Relaxed structures: YRh2As2

One point defect at a time was put into YRh2As2: Y vacancy; Rh vacancy (5-fold site); Rh interstitial. The perfect cell has 30 atoms. Its lattice was held, and the atoms relaxed.

YRh2As2 (P4/nmm), relaxed in PBEsol:
{"group": "P4/nmm", "origin": 2, "cell": {"a": 4.165, "c": 9.954}, "sites": [["As", "2b", 0.25, 0.75, 0.5], ["As", "2c", 0.25, 0.25, 0.1373], ["Rh", "2a", 0.25, 0.75, 0], ["Rh", "2c", 0.25, 0.25, 0.3748], ["Y", "2c", 0.25, 0.25, 0.7487]]}

A neutral Y vacancy in YRh2As2 (P4/nmm), 30-atom cell, relaxed in r2SCAN:
{"group": "Cmm2", "cell": {"a": 5.956, "b": 17.868, "c": 9.934}, "sites": [["As", "2a", 0, 0, 0.8686], ["As", "2b", 0, 0.5, 0.1328], ["As", "4c", 0.25, 0.25, 0.5028], ["As", "4e", 0, 0.1671, 0.1381], ["As", "4e", 0, 0.3331, 0.8633], ["As", "8f", 0.2474, 0.0818, 0.4964], ["Rh", "2a", 0, 0, 0.6296], ["Rh", "2b", 0, 0.5, 0.3736], ["Rh", "4c", 0.25, 0.25, 0.0011], ["Rh", "4e", 0, 0.1684, 0.3788], ["Rh", "4e", 0, 0.3351, 0.6228], ["Rh", "8f", 0.2475, 0.4155, 0.9998], ["Y", "2b", 0, 0.5, 0.7432], ["Y", "4e", 0, 0.1669, 0.7437], ["Y", "4e", 0, 0.3341, 0.2575]]}

A neutral Y vacancy in YRh2As2 (P4/nmm), 30-atom cell, relaxed in PBEsol:
{"group": "Cmm2", "cell": {"a": 5.89, "b": 17.669, "c": 9.954}, "sites": [["As", "2a", 0, 0, 0.8682], ["As", "2b", 0, 0.5, 0.1334], ["As", "4c", 0.25, 0.25, 0.5032], ["As", "4e", 0, 0.1664, 0.1376], ["As", "4e", 0, 0.3329, 0.8633], ["As", "8f", 0.2475, 0.082, 0.4964], ["Rh", "2a", 0, 0, 0.6314], ["Rh", "2b", 0, 0.5, 0.3717], ["Rh", "4c", 0.25, 0.25, 0.0012], ["Rh", "4e", 0, 0.1686, 0.376], ["Rh", "4e", 0, 0.3351, 0.6254], ["Rh", "8f", 0.2475, 0.4156, 0.9995], ["Y", "2b", 0, 0.5, 0.7444], ["Y", "4e", 0, 0.1669, 0.7457], ["Y", "4e", 0, 0.3336, 0.2555]]}

A neutral Rh vacancy (5-fold site) in YRh2As2 (P4/nmm), 30-atom cell, relaxed in r2SCAN:
{"group": "Cmm2", "cell": {"a": 5.956, "b": 17.868, "c": 9.934}, "sites": [["As", "2a", 0, 0, 0.8484], ["As", "2b", 0, 0.5, 0.1338], ["As", "4c", 0.25, 0.25, 0.5], ["As", "4e", 0, 0.1663, 0.14], ["As", "4e", 0, 0.3303, 0.8621], ["As", "8f", 0.2451, 0.079, 0.5071], ["Rh", "2b", 0, 0.5, 0.3736], ["Rh", "4c", 0.25, 0.25, 0.0034], ["Rh", "4e", 0, 0.1648, 0.3821], ["Rh", "4e", 0, 0.3344, 0.6217], ["Rh", "8f", 0.2497, 0.0834, 0.9957], ["Y", "2a", 0, 0, 0.2423], ["Y", "2b", 0, 0.5, 0.7458], ["Y", "4e", 0, 0.1657, 0.7451], ["Y", "4e", 0, 0.3341, 0.2551]]}

A neutral Rh vacancy (5-fold site) in YRh2As2 (P4/nmm), 30-atom cell, relaxed in PBEsol:
{"group": "Cmm2", "cell": {"a": 5.89, "b": 17.669, "c": 9.954}, "sites": [["As", "2a", 0, 0, 0.8454], ["As", "2b", 0, 0.5, 0.1337], ["As", "4c", 0.25, 0.25, 0.4996], ["As", "4e", 0, 0.1661, 0.1394], ["As", "4e", 0, 0.3307, 0.8629], ["As", "8f", 0.2423, 0.0782, 0.5084], ["Rh", "2b", 0, 0.5, 0.3723], ["Rh", "4c", 0.25, 0.25, 0.0031], ["Rh", "4e", 0, 0.1641, 0.3793], ["Rh", "4e", 0, 0.3351, 0.6245], ["Rh", "8f", 0.2488, 0.083, 0.995], ["Y", "2a", 0, 0, 0.2424], ["Y", "2b", 0, 0.5, 0.7482], ["Y", "4e", 0, 0.1667, 0.7466], ["Y", "4e", 0, 0.334, 0.2541]]}

A neutral Rh interstitial in YRh2As2 (P4/nmm), 30-atom cell, relaxed in r2SCAN:
31
Lattice="4.2116 4.2116 0 -8.4231 4.2116 0 0 0 9.9341" pbc="T T T"
Rh -4.2 4.224 0.012
Rh -0.004 4.199 0.012
As -4.208 2.105 1.34
As -0.06 2.136 1.338
As -4.144 6.288 1.338
Rh -6.314 6.317 2.405
Y -6.27 3.806 2.53
Y -2.102 4.212 2.497
Y 2.067 4.617 2.531
Rh -4.208 2.105 3.766
Rh -0.195 2.075 3.801
Rh -4.009 6.35 3.8
As -6.314 6.317 4.85
As -4.16 4.238 4.96
As -0.044 4.186 4.962
As -2.18 2.114 5.108
As -8.419 4.212 5.057
As -2.024 6.309 5.108
Rh 2.058 4.148 6.162
Rh -2.103 4.212 6.249
Rh -6.261 4.275 6.162
Y -4.208 2.106 7.447
Y -0.019 2.076 7.403
Y -4.186 6.347 7.403
As -6.312 4.194 8.527
As 2.108 4.229 8.527
As -2.102 4.211 8.59
Rh -6.314 6.317 9.689
Rh -2.125 2.094 9.851
Rh -8.419 4.212 9.926
Rh -2.079 6.329 9.851

A neutral Rh interstitial in YRh2As2 (P4/nmm), 30-atom cell, relaxed in PBEsol:
31
Lattice="4.1645 4.1645 0 -8.329 4.1645 0 0 0 9.9544" pbc="T T T"
Rh -4.135 4.174 0
Rh -0.022 4.156 0.001
As -4.161 2.083 1.287
As -0.023 2.124 1.348
As -4.135 6.206 1.348
Y -6.206 3.758 2.425
Y 2.048 4.571 2.424
Y -2.078 4.165 2.497
Rh -6.243 6.247 2.549
Rh -4.16 2.083 3.672
Rh -0.233 1.964 3.797
Rh -3.924 6.363 3.797
As -0.037 4.111 4.902
As -4.12 4.218 4.904
As -6.244 6.246 4.944
As -2.204 2.068 5.109
As -1.952 6.261 5.108
As -8.326 4.163 5.167
Rh 1.996 4.113 6.244
Rh -6.154 4.216 6.244
Rh -2.078 4.165 6.213
Y -0.021 2.055 7.44
Y -4.136 6.273 7.439
Y -4.161 2.082 7.479
As -2.078 4.165 8.547
As -6.234 4.162 8.58
As 2.077 4.167 8.58
Rh -6.243 6.247 9.815
Rh -2.08 2.09 9.86
Rh -2.077 6.239 9.861
Rh -8.325 4.165 9.95
